Computed properties of CuAgSn6 (R-3)

CuAgSn6 was derived from NiAuSn6 (R-3) by replacing Ni by Cu, then replacing Au by Ag.

PBEsol: plane-wave DFT, gave the structure
HSE06: hybrid DFT, relaxed for itself
SevenNet-l3i5: machine-learned potential, relaxed for itself
r2SCAN: meta-GGA DFT, relaxed for itself

Computing times, on virtual CPUs of a shared AMD EPYC server
Method | k-points | One run
PBEsol | 7×7×7 | 55 s on 1 CPU
r2SCAN | 7×7×7 | 66 s on 1 CPU
HSE06 | 6×6×6 | 82 s on 8 CPUs
SevenNet-l3i5 | n/a | under 1 s on 1 CPU
One run is the wall time to compute the 8-atom cell from scratch, at fixed geometry with those k-points, plus any analysis of its bands, orbitals and charges, which differs between methods.

HSE06 tends to make a metal's bands too wide and its moments too large, so a GGA is often nearer to measurement. The density of states is a broadened average over interpolated bands, and can be 20% or more from the value at the Fermi level itself.

Property | PBEsol | HSE06 | SevenNet-l3i5 | r2SCAN
Formation energy (eV/atom) | 0.033 | 0.151 | 0.067 | 0.172
Volume per atom (Å³) | 23.93 | 24.63 | 25.29 | 24.62
Bulk modulus (GPa) | 63 | n/a | 50 | 58
Density of states at E_F (states/eV per atom) | 0.45 | 0.40 | n/a | 0.43
Shear modulus (GPa) | 15 | n/a | 6 | 13
Debye temperature from elasticity (K) | 162 | n/a | 104 | 153
Highest phonon at Γ (cm⁻¹) | 195 | n/a | 153 | 190

It has no band gap in PBEsol, and the states at the Fermi level are mainly Sn p. It has none in HSE06 either.

At 0 K, PBEsol finds no imaginary vibration at the zone centre, though SevenNet-l3i5 finds a vibration that is very soft or unstable. In PBEsol it is unstable against its elements.

data_CuAgSn6
_symmetry_space_group_name_H-M 'R-3'
_symmetry_Int_Tables_number 148
_cell_length_a 6.559
_cell_length_b 6.559
_cell_length_c 15.414
_cell_angle_alpha 90
_cell_angle_beta 90
_cell_angle_gamma 120
loop_
_atom_site_label
_atom_site_fract_x
_atom_site_fract_y
_atom_site_fract_z
Cu1 0 0 0
Sn1 0.2868 0.0176 0.2527
Ag1 0 0 0.5